Crystal record: Mn2B2C (Cmcm)

The starting structure is that of Cr2B3 (Cmcm), with Cr replaced by Mn, and the B on one of its sites replaced by C.

Method
VASP relaxed the atoms and the lattice in PBE, with PBE PAW potentials (B, C, Mn_pv), a 520 eV cutoff, Gaussian smearing of 0.1 eV and 8×10×8 k-points along the computed cell's own vectors. The spins are collinear and spin–orbit coupling is left out, so no moment has an orbital part. An atom's moment is the part within a sphere round it, so the atoms' moments needn't add up to the cell's. In a test, such moments on V to Ni lay typically 0.2 to 0.4 μB from measured ordered moments. In a test, a search of spin orders like the one below ended with antiparallel spins for three in four known antiferromagnets, and with parallel ones for seven in eight ferromagnets.

Computing times, on virtual CPUs of a shared server
Method | k-points | Work | Runs | Total CPU time
PBE (VASP) | 8×10×8 | 1 cell of 10 atoms, relaxed | 9 | 2.2 h
A total includes any relaxation, mostly from another method's geometry, and further runs for band edges, spin states, other properties or references, whose cells and meshes can differ.

A machine-learned potential finds that the relaxed structure, once disturbed, distorts and gains about 12 meV per atom or more. The PBE formation energy is against the pure elements, each relaxed by the same method, and has no fitted corrections. In a test on known compounds, such values lay typically 0.05 eV per atom from measured enthalpies, and over 0.18 in one case of ten.

Structure
The crystal is orthorhombic, Cmcm (No. 63), with a = 3.243 Å, b = 17.363 Å, c = 2.844 Å. These and the sites are of the conventional cell, and the computed one has 10 atoms.

Element | Site | Position | Spin moment in PBE (μB)
B | 4c | 0, 0.1157, 3/4 | −0.05
B | 4c | 0, 0.1740, 1/4 | −0.07
C | 4c | 0, 0.0227, 3/4 | 0.02
Mn | 4c | 0, 0.5755, 1/4 | 2.88
Mn | 4c | 0, 0.2967, 1/4 | 1.98

Results
Net spin moment of the 10-atom cell: PBE gives 9.59 μB
Formation energy: PBE gives 0.083 eV/atom
Volume: PBE gives 8.01 Å³ per atom

In PBE the state given has parallel spins, and no gap or one of under 0.1 eV. Its spins started with sizes of 4 μB on Mn. The crystal was first relaxed from a start with parallel spins, and two other patterns of signs were then tried at that geometry. The first state is the one given. The nearest other had antiparallel spins that cancel, and lay 19 meV per atom of Mn above it. An order that wasn't tried may lie lower. The relaxation kept the symmetry of the atoms and their starting spins. Any distortions of under 0.02 Å were then averaged out.

As the formation energy is positive, the crystal is unstable against its elements in this method.